Hexagonal HfFe6Ge4Si2 from first principles

The starting structure is a calculated one, made by putting other elements into a structure from the Materials Project or the Crystallography Open Database and relaxing it with the learned potential PET-OMat.

Structure relaxed by PBEsol in the program GPAW. Relaxed separately: the hybrid HSE06 (our DFT code), the machine-learned potential PET-OMat-S and r2SCAN (GPAW).

Computing times, on virtual CPUs of a shared AMD EPYC server
Method | k-points | One run
PBEsol (GPAW) | 8×8×4 | 4.8 min on 8 CPUs
r2SCAN (GPAW) | 8×8×4 | 8.6 min on 8 CPUs
HSE06 (our DFT code) | 8×8×4 | not given
HSE12s (our DFT code) | 8×8×4 | not given
PET-OMat-S | n/a | under 1 s on 1 CPU
PBEsol+DMFT (w2dynamics) | 8×8×4 | not given
One run is the wall time to compute the 13-atom cell from scratch, at fixed geometry with those k-points, plus any analysis of its bands, orbitals and charges, which differs between methods. DMFT's k-points and times are for primitive cells, which can have fewer atoms, and one run covers its bands and all the iterations of its loop.

HSE06 tends to make a metal's bands too wide and its moments too large, so a GGA is often nearer to measurement. The density of states is a broadened average over interpolated bands, and can be 20% or more from the value at the Fermi level itself. Bulk HfFe6Ge4Si2 was computed with one antiparallel order, which can lower its symmetry. At its relaxed geometry under PBEsol, the parallel order ends about 15 meV per magnetic atom higher, and no other order was tried. A review of the runs doubts the volume per atom, density of states and formation energy from r2SCAN (GPAW), HSE06 (our DFT code) and HSE12s (our DFT code), as this method may have relaxed the cell to another structure than the given one.

data_HfFe6Ge4Si2
_symmetry_space_group_name_H-M 'P6/mmm'
_symmetry_Int_Tables_number 191
_cell_length_a 4.92
_cell_length_b 4.92
_cell_length_c 7.872
_cell_angle_alpha 90
_cell_angle_beta 90
_cell_angle_gamma 120
loop_
_atom_site_label
_atom_site_fract_x
_atom_site_fract_y
_atom_site_fract_z
Si1 0.3333 0.6667 0
Fe1 0 0.5 0.2425
Ge1 0.3333 0.6667 0.5
Ge2 0 0 0.341
Hf1 0 0 0

At 0 K, PET-OMat-S finds no imaginary vibration in a supercell of 52 atoms.

Property | Method and value
Formation energy (eV/atom) | HSE06 gives −0.166, PET-OMat-S gives −0.335, r2SCAN gives −0.189
Volume per atom (Å³) | HSE06 gives 14.08, PET-OMat-S gives 13.07, r2SCAN gives 13.47
Bulk modulus (GPa) | PET-OMat-S gives 138
Density of states within 0.4 eV of E_F (states/eV per atom) | HSE06 gives 0.26, r2SCAN gives 0.46

r2SCAN-L in the program VASP has no result, as it failed a test of convergence. Dynamical mean-field theory (PBEsol+DMFT in w2dynamics; U = 6.6 eV and J = 0.82 eV on Fe d) describes the paramagnet at 600 K. Such results depend on U and J. The paramagnet is a metal whose quasiparticles are damped, so its mass enhancement is rough. It has a mass enhancement of 2.2 and unscreened d moments of up to 0.9 μB.